Triclinic Au6Cu3Ga2 from first principles

The starting structure is a calculated one from the Alexandria database (agm005626908).

The geometry is from PBEsol (our DFT code, 420 eV cutoff) under symmetry constraints. Single-point runs followed with the hybrid HSE06 (our DFT code). Values from the machine-learned potential MACE-MPA-0 and r2SCAN (our DFT code) follow a separate relaxation.

Computing times, on virtual CPUs of a shared AMD EPYC server
Method | k-points | One run
PBEsol (our DFT code) | 7×6×6 | 2.4 min on 1 CPU
TM (VASP) | 7×6×6 | not given
r2SCAN (our DFT code) | 7×6×6 | 1.7 min on 2 CPUs
HSE06 (our DFT code) | 7×6×6 | 2.7 min on 12 CPUs
MACE-MPA-0 | n/a | under 1 s on 1 CPU
One run is the wall time to compute the 11-atom cell from scratch, at fixed geometry with those k-points, plus any analysis of its bands, orbitals and charges, which differs between methods.

PBEsol: This metal's shear constants change too much with the k-mesh or smearing to give. HSE06 tends to make a metal's bands too wide and its moments too large, so a GGA is often nearer to measurement. The density of states is a broadened average over interpolated bands, and can be 20% or more from the value at the Fermi level itself.

data_Au6Cu3Ga2
_symmetry_space_group_name_H-M 'P-1'
_symmetry_Int_Tables_number 2
_cell_length_a 4.873
_cell_length_b 6.103
_cell_length_c 6.422
_cell_angle_alpha 107.18
_cell_angle_beta 108.11
_cell_angle_gamma 97.34
loop_
_atom_site_label
_atom_site_fract_x
_atom_site_fract_y
_atom_site_fract_z
Cu1 0 0 0
Cu2 0.2762 0.451 0.0989
Ga1 0.1167 0.8077 0.3225
Au1 0.8311 0.3894 0.2554
Au2 0.3712 0.2598 0.4366
Au3 0.4006 0.0927 0.8131

At 0 K, PBEsol finds no imaginary vibration at the zone centre.

Property | PBEsol | HSE06 | MACE-MPA-0 | r2SCAN
Formation energy (eV/atom) | −0.097 | n/a | −0.084 | −0.075
Volume per atom (Å³) | 15.30 | n/a | 16.26 | 15.71
Bulk modulus (GPa) | 148 | n/a | 113 | 129
Density of states within 0.4 eV of E_F (states/eV per atom) | 0.29 | 0.23 | n/a | 0.28
Highest phonon at Γ (cm⁻¹) | 196 | n/a | 175 | 199

It has no band gap in PBEsol. It has none in HSE06 either.